Relaxed structures: FeCo3Pt4Ni6

In FeCo3Pt4Ni6, every Pt atom was replaced by Ru or Pd. Each began in the structure of FeCo3Pt4Ni6, and the atoms and the lattice relaxed within its symmetry.

FeCo3Pt4Ni6 (Pm), spin-polarized, relaxed in r2SCAN:
{"group": "Pm", "cell": {"a": 4.529, "b": 2.637, "c": 14.662, "beta": 96.31}, "sites": [["Co", "1a", 0.2901, 0, 0.8643], ["Co", "1b", 0.2098, 0.5, 0.1362], ["Co", "1b", 0.7912, 0.5, 0.8653], ["Fe", "1a", 0.7117, 0, 0.1335], ["Ni", "1a", 0.0035, 0, 0.9992], ["Ni", "1a", 0.1444, 0, 0.4357], ["Ni", "1a", 0.8549, 0, 0.5655], ["Ni", "1b", 0.3556, 0.5, 0.5659], ["Ni", "1b", 0.4965, 0.5, 0.998], ["Ni", "1b", 0.6434, 0.5, 0.4352], ["Pt", "1a", 0.4259, 0, 0.2848], ["Pt", "1a", 0.5734, 0, 0.7157], ["Pt", "1b", 0.0732, 0.5, 0.7157], ["Pt", "1b", 0.9264, 0.5, 0.2851]]}

FeCo3Pt4Ni6 (Pm), spin-polarized, relaxed in r2SCAN+rVV10:
{"group": "Pm", "cell": {"a": 4.514, "b": 2.628, "c": 14.603, "beta": 96.33}, "sites": [["Co", "1a", 0.2903, 0, 0.8642], ["Co", "1b", 0.2097, 0.5, 0.1362], ["Co", "1b", 0.7914, 0.5, 0.8652], ["Fe", "1a", 0.7114, 0, 0.1335], ["Ni", "1a", 0.0038, 0, 0.9992], ["Ni", "1a", 0.1444, 0, 0.4357], ["Ni", "1a", 0.855, 0, 0.5655], ["Ni", "1b", 0.3556, 0.5, 0.5659], ["Ni", "1b", 0.4967, 0.5, 0.998], ["Ni", "1b", 0.6433, 0.5, 0.4351], ["Pt", "1a", 0.4258, 0, 0.2849], ["Pt", "1a", 0.5734, 0, 0.7156], ["Pt", "1b", 0.0732, 0.5, 0.7156], ["Pt", "1b", 0.9262, 0.5, 0.2852]]}

FeCo3Ru4Ni6 (Pm), spin-polarized, relaxed in PBEsol:
{"group": "Pm", "cell": {"a": 4.422, "b": 2.553, "c": 14.294, "beta": 95.93}, "sites": [["Co", "1a", 0.2863, 0, 0.8604], ["Co", "1b", 0.2129, 0.5, 0.1395], ["Co", "1b", 0.7869, 0.5, 0.861], ["Fe", "1a", 0.7138, 0, 0.1387], ["Ni", "1a", 0.0009, 0, 0.9997], ["Ni", "1a", 0.1441, 0, 0.431], ["Ni", "1a", 0.8564, 0, 0.5699], ["Ni", "1b", 0.3568, 0.5, 0.5702], ["Ni", "1b", 0.4979, 0.5, 0.9995], ["Ni", "1b", 0.6434, 0.5, 0.4304], ["Ru", "1a", 0.427, 0, 0.2826], ["Ru", "1a", 0.5723, 0, 0.7165], ["Ru", "1b", 0.072, 0.5, 0.7165], ["Ru", "1b", 0.9293, 0.5, 0.2842]]}

FeCo3Ru4Ni6 (Pm), spin-polarized, relaxed in r2SCAN+rVV10:
{"group": "Pm", "cell": {"a": 4.415, "b": 2.571, "c": 14.488, "beta": 96.12}, "sites": [["Co", "1a", 0.2891, 0, 0.8604], ["Co", "1b", 0.2083, 0.5, 0.1371], ["Co", "1b", 0.7896, 0.5, 0.861], ["Fe", "1a", 0.7125, 0, 0.137], ["Ni", "1a", 0.0031, 0, 0.9993], ["Ni", "1a", 0.1454, 0, 0.4332], ["Ni", "1a", 0.8565, 0, 0.5688], ["Ni", "1b", 0.3573, 0.5, 0.5695], ["Ni", "1b", 0.497, 0.5, 0.9985], ["Ni", "1b", 0.6409, 0.5, 0.4316], ["Ru", "1a", 0.4233, 0, 0.2812], ["Ru", "1a", 0.5729, 0, 0.7157], ["Ru", "1b", 0.0725, 0.5, 0.7157], ["Ru", "1b", 0.9315, 0.5, 0.2911]]}

FeCo3Pd4Ni6 (Pm), spin-polarized, relaxed in PBEsol:
{"group": "Pm", "cell": {"a": 4.458, "b": 2.584, "c": 14.511, "beta": 96.0}, "sites": [["Co", "1a", 0.2882, 0, 0.8639], ["Co", "1b", 0.2124, 0.5, 0.1357], ["Co", "1b", 0.7884, 0.5, 0.8645], ["Fe", "1a", 0.7118, 0, 0.135], ["Ni", "1a", 0.0028, 0, 0.9996], ["Ni", "1a", 0.1449, 0, 0.4347], ["Ni", "1a", 0.8551, 0, 0.5665], ["Ni", "1b", 0.3556, 0.5, 0.5667], ["Ni", "1b", 0.4971, 0.5, 0.9986], ["Ni", "1b", 0.6442, 0.5, 0.4339], ["Pd", "1a", 0.4273, 0, 0.2842], ["Pd", "1a", 0.5721, 0, 0.716], ["Pd", "1b", 0.072, 0.5, 0.7159], ["Pd", "1b", 0.9281, 0.5, 0.2847]]}

FeCo3Pd4Ni6 (Pm), spin-polarized, relaxed in r2SCAN+rVV10:
{"group": "Pm", "cell": {"a": 4.462, "b": 2.603, "c": 14.605, "beta": 96.4}, "sites": [["Co", "1a", 0.2903, 0, 0.8633], ["Co", "1b", 0.2078, 0.5, 0.1371], ["Co", "1b", 0.7924, 0.5, 0.8644], ["Fe", "1a", 0.7113, 0, 0.1346], ["Ni", "1a", 0.0014, 0, 0.9995], ["Ni", "1a", 0.1445, 0, 0.4351], ["Ni", "1a", 0.8559, 0, 0.566], ["Ni", "1b", 0.3567, 0.5, 0.5663], ["Ni", "1b", 0.4954, 0.5, 0.9981], ["Ni", "1b", 0.6435, 0.5, 0.4345], ["Pd", "1a", 0.4256, 0, 0.285], ["Pd", "1a", 0.5746, 0, 0.7152], ["Pd", "1b", 0.0743, 0.5, 0.7151], ["Pd", "1b", 0.9263, 0.5, 0.2856]]}
